Relaxed structures from a DFT study of Si on O's site in Dy2O3 (Ia-3)

They can include metastable forms and reference structures, such as a clean host or a free molecule. Learned potentials proposed many of the starting structures, and made any amorphous part.

A periodic cell (Dy32O47Si, charge -2), relaxed in r2SCAN:
80
Lattice="0 0 -10.5989 0 10.5989 0 10.5989 0 0" pbc="T T T"
Dy 0.005 0.004 -10.568
Dy 2.632 3.018 -10.557
Dy 7.918 7.629 -10.58
Dy 7.896 2.302 -10.548
Dy 10.562 5.37 -10.531
O 3.811 1.376 -9.584
O 1.469 6.721 -9.594
O 9.124 9.212 -9.591
O 6.766 3.929 -9.506
O 4.282 9.049 -9.302
O 9.538 1.512 -9.228
O 0.999 3.829 -9.227
O 6.35 6.755 -9.209
O 6.628 1.024 -9.143
O 3.937 4.253 -9.105
O 1.397 9.507 -9.143
O 9.204 6.375 -9.044
Dy 5.325 2.646 -8.287
Dy 0.012 7.938 -8.275
Dy 2.34 5.375 -8.002
Dy 3.047 10.545 -8.004
Dy 8.223 10.552 -8.007
Dy 7.644 5.253 -7.889
Dy 5.301 7.913 -7.622
Dy 0.03 2.612 -7.545
O 1.413 0.959 -7.039
O 4.38 1.366 -6.758
O 3.958 6.335 -6.793
O 6.649 9.498 -6.816
O 9.272 4.237 -6.701
O 1.071 6.796 -6.659
O 9.477 9.035 -6.743
O 6.387 3.752 -6.633
O 8.959 1.278 -6.503
O 1.685 3.991 -6.54
O 6.808 6.643 -6.358
O 3.814 9.181 -6.358
Dy 2.823 2.402 -5.504
Dy 10.588 10.523 -5.457
Dy 5.351 5.274 -5.287
Dy 2.654 7.586 -5.297
Dy 7.97 8.241 -5.308
Dy 5.321 10.551 -5.296
Dy 8.107 2.9 -5.187
Dy 0.138 5.057 -5.149
Si 0.606 2.14 -4.268
O 3.89 3.927 -4.29
O 9.143 6.673 -4.256
O 1.492 9.232 -4.29
O 6.802 1.34 -4.236
O 3.956 1.036 -3.854
O 4.264 6.767 -3.924
O 6.368 9.063 -3.927
O 9.225 9.504 -3.861
O 6.646 4.263 -3.761
O 1.406 6.354 -3.777
O 9.363 3.983 -3.689
Dy 5.31 2.634 -3.009
Dy 0.007 7.954 -3.023
Dy 7.681 0.007 -2.671
Dy 2.241 0.109 -2.744
Dy 2.966 5.213 -2.674
Dy 8.22 5.411 -2.622
Dy 5.254 7.966 -2.328
Dy 10.477 2.791 -1.949
O 3.887 9.592 -1.56
O 6.593 6.415 -1.456
O 9.156 1.036 -1.362
O 6.337 1.498 -1.385
O 4.248 3.777 -1.368
O 1.028 9.163 -1.418
O 1.371 4.378 -1.346
O 9.529 6.876 -1.347
O 3.772 6.653 -1.061
O 6.787 9.245 -1.056
O 1.463 1.42 -1.009
O 8.94 4.069 -0.89
Dy 5.269 0.014 -0.072
Dy 2.622 8.307 -0.078
Dy 5.29 5.303 -0.002

A periodic cell (Dy32O47Si), relaxed in r2SCAN:
80
Lattice="0 0 -10.5989 0 10.5989 0 10.5989 0 0" pbc="T T T"
Dy 2.685 3.015 -10.559
Dy 7.912 2.278 -10.547
Dy 10.595 5.347 -10.532
Dy 10.597 10.549 -10.55
O 1.473 6.725 -9.579
O 9.131 9.177 -9.594
O 3.8 1.371 -9.547
O 6.791 3.919 -9.531
O 4.253 9.095 -9.251
O 9.573 1.483 -9.238
O 1.035 3.8 -9.239
O 6.349 6.782 -9.244
O 6.625 1.023 -9.14
O 3.971 4.265 -9.132
O 9.214 6.36 -9.073
O 1.382 9.541 -9.075
Dy 5.317 2.65 -8.294
Dy 10.596 7.934 -8.275
Dy 2.394 5.38 -8.028
Dy 8.193 10.515 -8.031
Dy 7.624 5.28 -7.934
Dy 3.001 10.587 -7.94
Dy 0.012 2.629 -7.551
Dy 5.301 7.936 -7.629
O 9.251 4.267 -6.766
O 3.96 6.366 -6.778
O 6.631 9.512 -6.787
O 1.398 1.001 -6.732
O 4.309 1.471 -6.703
O 6.361 3.776 -6.656
O 1.077 6.813 -6.663
O 9.471 9.039 -6.701
O 8.89 1.265 -6.562
O 1.728 4.015 -6.565
O 6.802 6.653 -6.368
O 3.804 9.22 -6.353
Dy 2.77 2.462 -5.426
Dy 10.462 10.521 -5.411
Dy 7.987 2.893 -5.321
Dy 0.136 5.235 -5.323
Dy 5.353 5.311 -5.285
Dy 2.668 7.628 -5.293
Dy 7.924 8.23 -5.288
Dy 5.289 10.578 -5.296
Si 0.15 2.49 -4.433
O 6.771 1.348 -4.251
O 3.882 3.959 -4.271
O 9.139 6.604 -4.277
O 1.467 9.316 -4.274
O 4.267 6.797 -3.922
O 6.336 9.091 -3.921
O 3.842 1.085 -3.843
O 6.73 4.224 -3.807
O 1.403 6.369 -3.808
O 9.197 9.482 -3.825
O 9.619 3.742 -3.744
Dy 5.31 2.645 -3.008
Dy 0.001 7.935 -3.008
Dy 7.641 0.003 -2.656
Dy 2.981 5.272 -2.653
Dy 8.306 5.297 -2.64
Dy 2.315 10.591 -2.635
Dy 5.301 7.942 -2.312
Dy 10.573 2.679 -1.873
O 6.684 6.343 -1.531
O 3.901 9.568 -1.545
O 9.182 0.994 -1.373
O 6.333 1.491 -1.385
O 4.267 3.796 -1.387
O 1.4 4.335 -1.374
O 9.555 6.806 -1.379
O 1.056 9.099 -1.386
O 1.526 1.354 -1.022
O 3.813 6.666 -1.041
O 6.784 9.226 -1.044
O 9.034 3.98 -0.928
Dy 5.274 0.006 -0.034
Dy 5.334 5.288 -0.03
Dy 7.947 7.599 -0.016
Dy 2.648 8.289 -0.019

A periodic cell (Dy32O47Si, charge +2), relaxed in r2SCAN:
80
Lattice="0 0 -10.5989 0 10.5989 0 10.5989 0 0" pbc="T T T"
Dy 0.029 10.559 -10.595
Dy 2.707 3.001 -10.539
Dy 0.012 5.328 -10.519
O 6.815 3.909 -9.567
O 9.178 9.166 -9.63
O 3.819 1.36 -9.548
O 1.568 6.654 -9.516
O 9.57 1.461 -9.287
O 6.66 1.018 -9.173
O 6.349 6.771 -9.237
O 4.264 9.087 -9.235
O 1.084 3.799 -9.067
O 3.953 4.262 -9.08
O 9.247 6.346 -9.058
O 1.401 9.549 -9.099
Dy 5.359 2.633 -8.323
Dy 0.026 7.959 -8.315
Dy 8.182 10.468 -8.08
Dy 2.346 5.335 -7.975
Dy 7.607 5.282 -7.956
Dy 3.015 10.572 -7.953
Dy 10.488 2.555 -7.602
Dy 5.283 7.899 -7.623
O 9.222 4.258 -6.767
O 6.641 9.477 -6.816
O 1.414 1.066 -6.722
O 4.371 1.439 -6.719
O 6.352 3.777 -6.667
O 3.934 6.304 -6.744
O 1.104 6.785 -6.692
O 9.537 9.02 -6.701
O 8.827 1.22 -6.597
O 6.823 6.652 -6.355
O 3.813 9.208 -6.344
O 1.212 3.73 -5.791
Dy 7.946 2.879 -5.369
Dy 10.488 5.567 -5.364
Dy 10.484 10.539 -5.435
Dy 2.955 2.304 -5.346
Dy 5.382 5.313 -5.267
Dy 2.682 7.631 -5.268
Dy 7.911 8.282 -5.302
Dy 5.353 10.536 -5.314
Si 0.25 2.703 -4.719
O 3.906 3.932 -4.277
O 1.475 9.345 -4.264
O 6.8 1.334 -4.246
O 9.044 6.698 -4.188
O 9.813 3.825 -3.875
O 4.257 6.782 -3.912
O 6.35 9.078 -3.918
O 3.915 1.05 -3.832
O 6.79 4.197 -3.8
O 1.343 6.405 -3.81
O 9.229 9.569 -3.842
Dy 5.365 2.65 -2.97
Dy 0.003 7.998 -2.958
Dy 2.974 5.277 -2.662
Dy 8.309 5.306 -2.593
Dy 2.387 10.55 -2.61
Dy 7.63 10.581 -2.641
Dy 5.323 7.915 -2.304
Dy 0.048 2.699 -1.995
O 9.255 1.029 -1.488
O 6.701 6.312 -1.508
O 3.938 9.529 -1.526
O 6.359 1.47 -1.383
O 4.261 3.787 -1.376
O 1.103 9.093 -1.373
O 1.413 4.301 -1.346
O 9.594 6.788 -1.338
O 1.553 1.367 -1.076
O 3.816 6.644 -1.06
O 9.126 3.943 -0.984
O 6.805 9.202 -1.036
Dy 7.938 2.278 -0.002
Dy 5.316 5.283 -0.015
Dy 7.957 7.584 0.001
Dy 2.691 8.262 -0.003
Dy 5.297 10.582 -0.022

A periodic cell (Dy32O47Si, charge +4), relaxed in r2SCAN:
80
Lattice="0 0 -10.5989 0 10.5989 0 10.5989 0 0" pbc="T T T"
Dy 5.297 0.025 -10.555
Dy 7.9 2.348 -10.586
Dy 0.02 5.314 -10.541
Dy 2.782 8.238 -10.488
Dy 0.078 0.124 -10.377
O 3.795 1.38 -9.562
O 6.845 3.936 -9.578
O 1.508 6.694 -9.56
O 9.157 9.302 -9.543
O 9.524 1.575 -9.242
O 1.08 3.799 -9.231
O 6.386 6.82 -9.242
O 4.276 9.093 -9.211
O 6.671 1.06 -9.125
O 3.966 4.282 -9.117
O 9.244 6.38 -9.107
O 1.424 9.561 -9.137
Dy 5.339 2.701 -8.32
Dy 0.007 7.928 -8.302
Dy 3.038 0.013 -7.954
Dy 8.246 0.021 -7.953
Dy 2.353 5.326 -7.966
Dy 7.637 5.315 -7.961
Dy 0.009 2.707 -7.606
Dy 5.331 7.933 -7.616
O 9.242 4.254 -6.804
O 3.967 6.353 -6.799
O 6.672 9.565 -6.789
O 1.437 1.088 -6.726
O 4.315 1.526 -6.728
O 6.377 3.816 -6.681
O 1.078 6.832 -6.687
O 9.533 9.064 -6.656
O 1.519 3.956 -6.372
O 6.843 6.7 -6.354
O 3.81 9.247 -6.364
O 9.163 1.333 -6.349
Dy 2.849 2.439 -5.481
Dy 0.077 10.49 -5.535
Dy 0.025 5.318 -5.371
Dy 5.297 10.598 -5.354
Dy 7.974 2.973 -5.313
Dy 5.359 5.333 -5.31
Dy 2.703 7.608 -5.318
Dy 7.898 8.27 -5.323
O 6.724 1.389 -4.279
O 3.861 3.972 -4.288
O 9.124 6.717 -4.249
O 1.515 9.249 -4.239
O 9.652 3.801 -3.957
O 3.803 1.151 -3.886
O 4.292 6.811 -3.927
O 6.324 9.117 -3.937
O 6.729 4.255 -3.816
O 1.422 6.298 -3.844
O 9.262 9.68 -3.635
Dy 5.306 2.724 -3.017
Dy 0.034 7.746 -3.036
Dy 2.475 0.004 -2.655
Dy 7.341 0.008 -2.651
Si 10.27 0.075 -2.718
Dy 3.057 5.324 -2.659
Dy 8.29 5.308 -2.656
Dy 0.044 2.887 -2.256
Dy 5.312 7.907 -2.293
O 9.268 0.914 -1.655
O 0.472 9.563 -1.7
O 1.416 4.351 -1.478
O 6.726 6.365 -1.504
O 3.841 9.507 -1.453
O 6.319 1.508 -1.376
O 4.293 3.836 -1.39
O 9.621 6.777 -1.371
O 1.521 1.438 -1.154
O 9.143 3.884 -1.068
O 3.844 6.684 -1.024
O 6.73 9.235 -1.028
Dy 2.705 3.033 -0.007
Dy 5.348 5.316 -0.004
Dy 7.984 7.655 -0.007

A periodic cell (Dy32O47Si, charge -1, atomic moments summing to 0.7 μB), relaxed in r2SCAN:
80
Lattice="0 0 -10.5989 0 10.5989 0 10.5989 0 0" pbc="T T T"
Dy 2.67 3.023 -10.559
Dy -0.001 10.564 -10.555
Dy 7.895 2.286 -10.546
Dy 10.581 5.367 -10.529
O 3.805 1.375 -9.567
O 1.472 6.725 -9.583
O 9.128 9.191 -9.591
O 6.775 3.922 -9.52
O 4.265 9.074 -9.282
O 9.555 1.495 -9.239
O 1.018 3.814 -9.241
O 6.349 6.774 -9.239
O 6.619 1.021 -9.142
O 3.958 4.262 -9.125
O 9.21 6.375 -9.059
O 1.391 9.521 -9.112
Dy 5.312 2.647 -8.283
Dy 0.006 7.944 -8.266
Dy 2.374 5.376 -8.018
Dy 8.208 10.533 -8.02
Dy 3.018 10.575 -7.973
Dy 7.629 5.272 -7.918
Dy 0.013 2.63 -7.559
Dy 5.302 7.931 -7.631
O 1.39 0.985 -6.909
O 3.961 6.356 -6.79
O 6.64 9.512 -6.801
O 4.311 1.441 -6.715
O 6.372 3.769 -6.651
O 9.257 4.264 -6.748
O 1.077 6.802 -6.66
O 9.49 9.062 -6.708
O 1.707 3.999 -6.567
O 8.911 1.283 -6.546
O 6.803 6.653 -6.366
O 3.809 9.207 -6.361
Dy 2.722 2.404 -5.422
Dy 10.523 10.58 -5.403
Dy 8.041 2.9 -5.272
Dy 0.143 5.173 -5.268
Dy 5.345 5.289 -5.293
Dy 2.663 7.617 -5.299
Dy 7.95 8.243 -5.301
Dy 5.296 10.577 -5.302
O 6.777 1.35 -4.253
Si 0.269 2.41 -4.328
O 3.878 3.936 -4.286
O 9.143 6.632 -4.276
O 1.476 9.28 -4.284
O 4.264 6.783 -3.929
O 6.349 9.085 -3.93
O 3.891 1.063 -3.84
O 6.7 4.242 -3.796
O 1.406 6.374 -3.8
O 9.21 9.497 -3.84
O 9.53 3.822 -3.737
Dy 5.306 2.643 -3.018
Dy 0.001 7.947 -3.021
Dy 2.272 0.047 -2.686
Dy 7.66 0.014 -2.67
Dy 2.967 5.24 -2.673
Dy 8.286 5.328 -2.646
Dy 5.284 7.951 -2.327
Dy 10.537 2.722 -1.854
O 3.884 9.582 -1.567
O 6.656 6.368 -1.514
O 9.167 1.003 -1.358
O 6.331 1.494 -1.39
O 4.26 3.788 -1.384
O 1.392 4.362 -1.352
O 9.546 6.834 -1.372
O 1.043 9.127 -1.405
O 3.8 6.66 -1.058
O 6.783 9.235 -1.055
O 1.506 1.378 -1.012
O 8.987 4.022 -0.906
Dy 5.266 0.008 -0.058
Dy 5.32 5.294 -0.027
Dy 7.937 7.612 -0.011
Dy 2.638 8.293 -0.05

A periodic cell (Dy32O47Si, charge +1, atomic moments summing to 0.6 μB), relaxed in r2SCAN:
80
Lattice="0 0 -10.5989 0 10.5989 0 10.5989 0 0" pbc="T T T"
Dy 7.912 2.284 -10.569
Dy 2.693 3.017 -10.555
Dy -0.001 10.558 -10.57
Dy 0.002 5.353 -10.53
O 3.803 1.372 -9.553
O 1.494 6.705 -9.555
O 9.135 9.183 -9.61
O 6.79 3.921 -9.548
O 9.565 1.484 -9.255
O 4.25 9.098 -9.251
O 6.631 1.028 -9.155
O 1.039 3.799 -9.212
O 6.345 6.784 -9.245
O 3.954 4.266 -9.112
O 9.218 6.359 -9.076
O 1.379 9.554 -9.09
Dy 5.322 2.649 -8.314
Dy 0 7.948 -8.307
Dy 8.182 10.512 -8.051
Dy 2.359 5.341 -7.987
Dy 7.611 5.29 -7.951
Dy 3.001 10.585 -7.956
Dy 10.58 2.621 -7.565
Dy 5.285 7.929 -7.633
O 9.229 4.263 -6.764
O 3.939 6.354 -6.77
O 6.629 9.507 -6.797
O 1.401 1.02 -6.727
O 4.316 1.479 -6.708
O 6.343 3.784 -6.67
O 1.064 6.842 -6.669
O 9.483 9.032 -6.712
O 8.873 1.249 -6.56
O 1.618 4.008 -6.436
O 6.796 6.655 -6.369
O 3.801 9.225 -6.357
Dy 10.471 10.494 -5.451
Dy 2.82 2.415 -5.424
Dy 7.93 2.903 -5.366
Dy 0.062 5.379 -5.374
Dy 5.344 5.32 -5.284
Dy 2.675 7.639 -5.288
Dy 7.906 8.247 -5.299
Dy 5.299 10.569 -5.303
Si 0.129 2.496 -4.491
O 6.771 1.349 -4.256
O 3.876 3.953 -4.271
O 9.113 6.621 -4.268
O 1.464 9.325 -4.274
O 3.842 1.086 -3.853
O 4.26 6.8 -3.922
O 6.334 9.092 -3.926
O 9.678 3.71 -3.782
O 6.745 4.216 -3.817
O 1.379 6.375 -3.816
O 9.206 9.521 -3.844
Dy 5.314 2.65 -3.001
Dy 10.595 7.958 -2.996
Dy 2.984 5.287 -2.656
Dy 7.624 10.597 -2.655
Dy 8.297 5.304 -2.627
Dy 2.339 10.572 -2.626
Dy 5.305 7.937 -2.312
Dy 10.598 2.702 -1.87
O 6.686 6.332 -1.53
O 3.909 9.557 -1.543
O 9.204 1.015 -1.429
O 6.334 1.486 -1.391
O 4.264 3.802 -1.385
O 1.404 4.333 -1.379
O 9.557 6.805 -1.377
O 1.062 9.096 -1.384
O 3.812 6.667 -1.05
O 1.537 1.359 -1.041
O 6.786 9.222 -1.048
O 9.054 3.98 -0.948
Dy 5.276 0.001 -0.033
Dy 5.318 5.295 -0.022
Dy 7.944 7.599 -0.016
Dy 2.655 8.279 -0.012

A periodic cell (Dy32O47Si, charge +3, atomic moments summing to 0.6 μB), relaxed in r2SCAN:
80
Lattice="0 0 -10.5989 0 10.5989 0 10.5989 0 0" pbc="T T T"
Dy 5.277 0.032 -10.565
Dy 7.915 2.35 -10.598
Dy 0.009 5.298 -10.561
Dy 2.759 8.256 -10.516
Dy 0.08 0.128 -10.352
O 3.792 1.386 -9.557
O 6.844 3.936 -9.583
O 1.496 6.701 -9.569
O 9.143 9.296 -9.527
O 9.518 1.585 -9.232
O 1.08 3.811 -9.234
O 6.386 6.819 -9.247
O 4.27 9.085 -9.227
O 6.668 1.057 -9.125
O 3.968 4.284 -9.122
O 9.242 6.385 -9.111
O 1.424 9.547 -9.132
Dy 5.329 2.692 -8.307
Dy 0.004 7.938 -8.287
Dy 2.358 5.34 -7.978
Dy 7.638 5.318 -7.966
Dy 3.038 0.021 -7.941
Dy 8.26 0.029 -7.941
Dy 0.021 2.71 -7.611
Dy 5.339 7.942 -7.621
O 1.426 1.086 -6.79
O 9.253 4.267 -6.813
O 3.971 6.364 -6.804
O 6.693 9.557 -6.798
O 4.305 1.507 -6.718
O 6.378 3.825 -6.69
O 1.078 6.827 -6.684
O 9.569 9.106 -6.624
O 1.541 3.966 -6.403
O 6.854 6.706 -6.359
O 3.823 9.243 -6.364
O 9.159 1.361 -6.346
Dy 0.094 10.574 -5.483
Dy 5.307 0.016 -5.359
Dy 2.786 2.449 -5.402
Dy 0.044 5.287 -5.357
Dy 7.976 2.992 -5.316
Dy 5.365 5.34 -5.313
Dy 2.699 7.619 -5.32
Dy 7.921 8.277 -5.321
O 6.772 1.39 -4.282
O 3.894 3.969 -4.298
O 9.138 6.708 -4.259
O 1.513 9.258 -4.239
O 9.592 3.825 -3.956
O 3.938 1.103 -3.868
O 4.281 6.806 -3.932
O 6.328 9.1 -3.942
O 6.723 4.269 -3.822
O 1.431 6.295 -3.847
O 9.231 9.622 -3.59
Dy 5.324 2.716 -3.022
Dy 0.04 7.738 -3.037
Si 10.238 0.026 -2.669
Dy 2.436 0.095 -2.705
Dy 3.049 5.29 -2.673
Dy 8.297 5.297 -2.657
Dy 7.327 10.594 -2.647
Dy 0.114 2.839 -2.352
Dy 5.284 7.915 -2.299
O 0.459 9.521 -1.653
O 9.237 0.867 -1.605
O 1.413 4.347 -1.47
O 6.713 6.37 -1.512
O 3.803 9.537 -1.481
O 6.322 1.509 -1.372
O 4.296 3.827 -1.391
O 9.613 6.773 -1.376
O 1.499 1.429 -1.095
O 9.165 3.863 -1.098
O 3.829 6.68 -1.031
O 6.703 9.228 -1.021
Dy 2.695 3.034 -0.008
Dy 5.346 5.317 -0.012
Dy 7.98 7.656 -0.014

A periodic cell (Dy32O47Si, charge +6), relaxed in r2SCAN:
80
Lattice="0 0 -10.5989 0 10.5989 0 10.5989 0 0" pbc="T T T"
Dy 5.369 5.354 -10.578
Dy 7.964 7.641 -10.563
Dy 5.31 0.023 -10.545
Dy 7.898 2.397 -10.536
Dy 2.805 3.152 -10.483
Dy 0.015 5.311 -10.514
Dy 2.773 8.252 -10.475
Dy 10.534 10.591 -10.194
O 3.69 1.356 -9.629
O 6.829 3.953 -9.537
O 1.506 6.685 -9.545
O 9.104 9.28 -9.463
O 9.519 1.568 -9.193
O 1.088 3.795 -9.202
O 6.387 6.83 -9.207
O 4.265 9.107 -9.187
O 6.646 1.083 -9.083
O 3.965 4.296 -9.095
O 9.251 6.355 -9.09
O 1.393 9.531 -9.06
Dy 5.342 2.709 -8.273
Dy 0.002 7.88 -8.238
Dy 3.033 0.004 -7.911
Dy 8.202 0.047 -7.873
Dy 2.335 5.328 -7.925
Dy 7.63 5.323 -7.935
Dy 0.015 2.712 -7.568
Dy 5.321 7.936 -7.598
O 9.238 4.261 -6.794
O 3.97 6.337 -6.799
O 6.668 9.551 -6.777
O 1.433 1.084 -6.709
O 4.283 1.538 -6.715
O 6.36 3.816 -6.665
O 1.079 6.806 -6.671
O 9.523 9.073 -6.623
O 9.159 1.343 -6.297
O 1.506 3.957 -6.321
O 6.834 6.695 -6.319
O 3.813 9.256 -6.283
Dy 0.073 10.504 -5.531
Dy 5.358 0.043 -5.367
Dy 2.815 2.427 -5.411
Dy 0.003 5.345 -5.373
Dy 7.948 3.007 -5.313
Dy 5.342 5.324 -5.286
Dy 2.722 7.543 -5.333
Dy 7.882 8.255 -5.32
O 1.489 9.122 -4.287
O 6.782 1.405 -4.245
O 3.864 3.956 -4.243
O 9.149 6.789 -4.203
O 9.567 3.904 -3.968
O 3.911 1.135 -3.884
O 4.287 6.816 -3.893
O 6.369 9.155 -3.9
O 6.716 4.285 -3.799
O 1.406 6.242 -3.79
O 9.423 9.803 -3.526
O 0.761 1.092 -3.398
Dy 5.345 2.729 -2.979
Dy 0.075 7.725 -3.006
Dy 2.656 10.336 -2.957
Dy 7.398 0.028 -2.629
Dy 3.071 5.304 -2.631
Dy 8.245 5.377 -2.648
Si 10.388 0.073 -2.548
Dy 10.535 3.02 -2.372
Dy 5.34 7.912 -2.27
O 9.466 0.996 -1.567
O 0.744 9.72 -1.605
O 1.45 4.17 -1.451
O 6.726 6.393 -1.456
O 3.88 9.502 -1.445
O 6.39 1.511 -1.346
O 4.33 3.845 -1.344
O 9.652 6.825 -1.325
O 9.095 3.943 -1.078
O 3.836 6.69 -1.001
O 6.777 9.257 -1.007

A periodic cell (Dy32O47Si, charge +5, atomic moments summing to 0.5 μB), relaxed in r2SCAN:
80
Lattice="0 0 -10.5989 0 10.5989 0 10.5989 0 0" pbc="T T T"
Dy 5.365 5.337 -10.573
Dy 7.978 7.653 -10.565
Dy 5.305 0.032 -10.533
Dy 7.9 2.38 -10.545
Dy 2.758 3.083 -10.533
Dy 0.026 5.318 -10.512
Dy 2.785 8.245 -10.467
Dy 0.007 0.052 -10.247
O 3.78 1.391 -9.556
O 6.84 3.947 -9.536
O 1.517 6.69 -9.533
O 9.143 9.301 -9.491
O 9.517 1.571 -9.2
O 1.094 3.806 -9.199
O 6.394 6.825 -9.209
O 4.278 9.101 -9.189
O 6.667 1.074 -9.088
O 3.961 4.278 -9.106
O 9.252 6.368 -9.082
O 1.414 9.542 -9.076
Dy 5.343 2.701 -8.275
Dy 0.012 7.899 -8.25
Dy 3.05 0.017 -7.926
Dy 8.223 0.035 -7.889
Dy 2.354 5.325 -7.927
Dy 7.638 5.321 -7.927
Dy 0.02 2.711 -7.578
Dy 5.333 7.936 -7.594
O 9.25 4.26 -6.784
O 3.979 6.344 -6.787
O 6.674 9.557 -6.771
O 1.443 1.087 -6.732
O 4.292 1.543 -6.693
O 6.382 3.814 -6.654
O 1.086 6.818 -6.662
O 9.532 9.064 -6.628
O 9.169 1.34 -6.31
O 1.516 3.955 -6.327
O 6.845 6.699 -6.317
O 3.819 9.254 -6.317
Dy 0.096 10.504 -5.535
Dy 5.336 0.028 -5.355
Dy 2.813 2.423 -5.411
Dy 0.019 5.333 -5.357
Dy 7.97 2.997 -5.294
Dy 5.356 5.322 -5.287
Dy 2.725 7.576 -5.312
Dy 7.898 8.267 -5.31
O 3.864 3.958 -4.252
O 6.762 1.404 -4.248
O 9.15 6.767 -4.21
O 1.525 9.171 -4.236
O 3.89 1.127 -3.877
O 9.611 3.872 -3.932
O 4.301 6.808 -3.898
O 6.353 9.14 -3.906
O 6.726 4.275 -3.788
O 1.425 6.265 -3.805
O 9.348 9.754 -3.573
O 0.607 1.071 -3.5
Dy 5.327 2.73 -2.983
Dy 0.075 7.731 -3.012
Dy 2.58 10.478 -2.799
Dy 7.364 0.024 -2.63
Si 10.295 0.05 -2.591
Dy 3.075 5.314 -2.629
Dy 8.273 5.354 -2.638
Dy 0.006 2.98 -2.305
Dy 5.333 7.907 -2.27
O 9.367 0.964 -1.606
O 0.612 9.657 -1.646
O 6.735 6.384 -1.458
O 1.442 4.287 -1.442
O 3.875 9.496 -1.439
O 6.359 1.513 -1.347
O 4.317 3.846 -1.347
O 9.647 6.815 -1.331
O 9.118 3.924 -1.06
O 3.849 6.688 -0.997
O 6.76 9.251 -1.003

A periodic cell (Dy32O47Si, charge +2), relaxed in r2SCAN:
80
Lattice="0 0 -10.5989 0 10.5989 0 10.5989 0 0" pbc="T T T"
Dy 5.303 0.016 -10.572
Dy 0.034 5.352 -10.564
Dy 2.796 8.177 -10.496
O 3.815 1.395 -9.571
O 6.861 3.919 -9.574
O 9.155 9.228 -9.605
O 1.533 6.648 -9.503
O 9.601 1.472 -9.349
O 1.073 3.812 -9.245
O 6.353 6.792 -9.229
O 4.329 9.167 -9.178
O 6.705 1.08 -9.141
O 3.966 4.259 -9.116
O 9.241 6.351 -9.104
O 1.398 9.561 -9.065
Dy 5.347 2.681 -8.316
Dy 0.023 7.919 -8.313
Dy 3.021 0.019 -7.985
Dy 8.279 0.001 -8.035
Dy 7.63 5.309 -7.954
Dy 2.352 5.292 -7.937
Dy 10.593 2.687 -7.662
Dy 5.325 7.955 -7.611
O 1.414 1.114 -6.77
O 9.238 4.255 -6.802
O 3.958 6.357 -6.795
O 6.666 9.591 -6.811
O 4.274 1.549 -6.708
O 6.375 3.814 -6.677
O 1.075 6.826 -6.679
O 9.517 9.055 -6.716
O 9.124 1.348 -6.438
O 1.484 3.947 -6.352
O 3.784 9.248 -6.369
O 6.835 6.698 -6.344
Dy 0.05 10.513 -5.591
Dy 5.254 0.005 -5.355
Dy 2.767 2.389 -5.417
Dy 7.977 2.973 -5.312
Dy 5.345 5.329 -5.309
Dy 0 5.368 -5.338
Dy 2.673 7.619 -5.311
Dy 7.915 8.304 -5.329
O 6.681 1.409 -4.309
O 3.82 3.972 -4.293
O 1.474 9.263 -4.302
O 9.129 6.774 -4.231
O 6.295 9.115 -3.963
O 9.611 3.866 -3.947
O 4.281 6.815 -3.936
O 3.776 1.096 -3.849
O 6.706 4.258 -3.817
O 1.393 6.358 -3.811
O 9.144 9.795 -3.832
Dy 5.256 2.706 -3.028
Dy 0.097 7.926 -2.9
Si 10.171 0.177 -2.829
Dy 7.298 0.031 -2.681
Dy 3.034 5.353 -2.659
Dy 8.298 5.356 -2.678
Dy 2.36 10.47 -2.573
Dy 0.027 2.908 -2.282
Dy 5.319 7.917 -2.301
O 9.145 1.109 -1.791
O 1.418 4.35 -1.482
O 6.71 6.346 -1.503
O 4.01 9.55 -1.484
O 6.303 1.537 -1.387
O 4.259 3.824 -1.395
O 9.563 6.802 -1.364
O 1.323 8.801 -1.253
O 1.491 1.407 -1.135
O 9.148 3.937 -1.062
O 3.89 6.647 -1.04
O 6.79 9.233 -1.039
Dy 7.951 2.33 -0.026
Dy 2.679 3.009 -0.011
Dy 5.352 5.278 -0.017
Dy 7.956 7.617 -0.005
Dy 0.114 10.489 -0.015
